Magnetic moments of NaIn2CrF6 (Fm-3m)

The starting structure is that of NaTl2RhF6 (Fm-3m), with Rh replaced by Cr, and Tl replaced by In.

VASP relaxed the atoms and the lattice in PBE+U, with PBE PAW potentials (F, Na_pv, Cr_pv, In_d), a 520 eV cutoff, Gaussian smearing of 0.05 eV, U = 3.7 eV on Cr d and 5×5×5 k-points along the computed cell's own vectors. r2SCAN was run once at that geometry, with no U, from the same starting spins. Its potential for Cr has the 3p shell in the core. The spins are collinear and spin–orbit coupling is left out, so no moment has an orbital part. An atom's moment is the part within a sphere round it, so the atoms' moments needn't add up to the cell's. In a test, such moments on V to Ni lay typically 0.2 to 0.4 μB from measured ordered moments. In a test, a search of spin orders like the one below ended with antiparallel spins for three in four known antiferromagnets, and with parallel ones for seven in eight ferromagnets.

Computing times, on virtual CPUs of a shared server
Method | k-points | Work | Runs | Total CPU time
PBE+U (VASP) | 5×5×5 | 1 cell of 10 atoms, relaxed | 5 | 2.2 h
r2SCAN (VASP) | 5×5×5 | 1 cell of 10 atoms, fixed geometry | 1 | 13 min
A total includes any relaxation, mostly from another method's geometry, and further runs for band edges, spin states, other properties or references, whose cells and meshes can differ.

The PBE+U formation energy is against the pure elements, each relaxed by the same method but with no U on Cr. It includes the fitted corrections of Wang et al. (2021) that the Materials Project uses: −0.462 eV for each F and −1.999 eV for each Cr. In a test on known compounds, such values lay typically 0.05 eV per atom from measured enthalpies, and over 0.18 in one case of ten. It doesn't show whether the crystal is stable against other compounds.

The crystal is cubic, Fm-3m (No. 225), with a = 8.586 Å. These and the sites are of the conventional cell, and the computed one has 10 atoms.

Element | Site | Position | Spin moment in PBE+U (μB) | Spin moment in r2SCAN (μB)
F | 24e | 0, 0, 0.2283 | 0.00 | 0.01
Na | 4b | 0, 0, 1/2 | 0.00 | 0.00
Cr | 4a | 0, 0, 0 | 2.91 | 2.86
In | 8c | 1/4, 1/4, 1/4 | 0.00 | 0.00

Property | Method and value
Net spin moment of the 10-atom cell | PBE+U gives 3.00 μB, r2SCAN gives 3.00 μB
Formation energy | PBE+U gives −2.614 eV/atom
Volume | PBE+U gives 15.82 Å³ per atom

In PBE+U the state given has parallel spins, and a gap at the computed k-points. Its spins started with sizes of 4 μB on Cr. The crystal was first relaxed from a start with parallel spins, and two other patterns of signs were then tried at that geometry. The first state is the one given. The nearest other had antiparallel spins that cancel, and lay within 1 meV per atom of Cr of it, above or below. So small a difference leaves the true order open. The relaxation kept the symmetry of the atoms and their starting spins. Any distortions of under 0.02 Å were then averaged out.